Relaxed structures: Pb4SSe3

In Pb4SSe3, every Pb atom was replaced by Zn or Ge. Each began in the structure of Pb4SSe3, and the atoms and the lattice relaxed within its symmetry.

Pb4SSe3 (Pmm2), unstable to distortion according to a learned potential, relaxed in rev-vdW-DF2 (VASP):
{"group": "Pmm2", "cell": {"a": 4.244, "b": 4.432, "c": 11.956}, "sites": [["Pb", "1a", 0, 0, 0.6284], ["Pb", "1b", 0, 0.5, 0.365], ["Pb", "1c", 0.5, 0, 0.1275], ["Pb", "1d", 0.5, 0.5, 0.8732], ["S", "1b", 0, 0.5, 0.138], ["Se", "1a", 0, 0, 0.8678], ["Se", "1c", 0.5, 0, 0.3648], ["Se", "1d", 0.5, 0.5, 0.6354]]}

Zn4SSe3 (Pmm2), unstable to distortion according to a learned potential, relaxed in rev-vdW-DF2 (VASP):
{"group": "Pmm2", "cell": {"a": 3.615, "b": 3.63, "c": 12.648}, "sites": [["S", "1b", 0, 0.5, 0.1352], ["Se", "1a", 0, 0, 0.8764], ["Se", "1c", 0.5, 0, 0.3666], ["Se", "1d", 0.5, 0.5, 0.6291], ["Zn", "1a", 0, 0, 0.6746], ["Zn", "1b", 0, 0.5, 0.3236], ["Zn", "1c", 0.5, 0, 0.1638], ["Zn", "1d", 0.5, 0.5, 0.8309]]}
